Relaxed structures: Rh4CuAl3

Hydrostatic pressure was applied to Rh4CuAl3. The atoms and the lattice relaxed at each pressure.

Rh4CuAl3 (Pmmm), relaxed in PBEsol (VASP):
{"group": "Pmmm", "cell": {"a": 2.965, "b": 4.18, "c": 8.368}, "sites": [["Al", "1h", 0.5, 0.5, 0.5], ["Al", "2s", 0.5, 0, 0.2441], ["Cu", "1f", 0.5, 0.5, 0], ["Rh", "1a", 0, 0, 0], ["Rh", "1c", 0, 0, 0.5], ["Rh", "2r", 0, 0.5, 0.2544]]}

Rh4CuAl3 (Pmmm), at 1.5 GPa, relaxed in r2SCAN (VASP):
{"group": "Pmmm", "cell": {"a": 2.964, "b": 4.185, "c": 8.37}, "sites": [["Al", "1h", 0.5, 0.5, 0.5], ["Al", "2s", 0.5, 0, 0.2443], ["Cu", "1f", 0.5, 0.5, 0], ["Rh", "1a", 0, 0, 0], ["Rh", "1c", 0, 0, 0.5], ["Rh", "2r", 0, 0.5, 0.255]]}

Rh4CuAl3 (Pmmm), at 3 GPa, relaxed in r2SCAN (VASP):
{"group": "Pmmm", "cell": {"a": 2.957, "b": 4.175, "c": 8.351}, "sites": [["Al", "1h", 0.5, 0.5, 0.5], ["Al", "2s", 0.5, 0, 0.2443], ["Cu", "1f", 0.5, 0.5, 0], ["Rh", "1a", 0, 0, 0], ["Rh", "1c", 0, 0, 0.5], ["Rh", "2r", 0, 0.5, 0.2549]]}

Rh4CuAl3 (Pmmm), at 3 GPa, relaxed in PBEsol (VASP):
{"group": "Pmmm", "cell": {"a": 2.951, "b": 4.161, "c": 8.33}, "sites": [["Al", "1h", 0.5, 0.5, 0.5], ["Al", "2s", 0.5, 0, 0.2442], ["Cu", "1f", 0.5, 0.5, 0], ["Rh", "1a", 0, 0, 0], ["Rh", "1c", 0, 0, 0.5], ["Rh", "2r", 0, 0.5, 0.2542]]}

Rh4CuAl3 (Pmmm), at 4.5 GPa, relaxed in r2SCAN (VASP):
{"group": "Pmmm", "cell": {"a": 2.951, "b": 4.166, "c": 8.333}, "sites": [["Al", "1h", 0.5, 0.5, 0.5], ["Al", "2s", 0.5, 0, 0.2444], ["Cu", "1f", 0.5, 0.5, 0], ["Rh", "1a", 0, 0, 0], ["Rh", "1c", 0, 0, 0.5], ["Rh", "2r", 0, 0.5, 0.2548]]}

Rh4CuAl3 (Pmmm), at 4.5 GPa, relaxed in PBEsol (VASP):
{"group": "Pmmm", "cell": {"a": 2.945, "b": 4.152, "c": 8.312}, "sites": [["Al", "1h", 0.5, 0.5, 0.5], ["Al", "2s", 0.5, 0, 0.2442], ["Cu", "1f", 0.5, 0.5, 0], ["Rh", "1a", 0, 0, 0], ["Rh", "1c", 0, 0, 0.5], ["Rh", "2r", 0, 0.5, 0.2542]]}
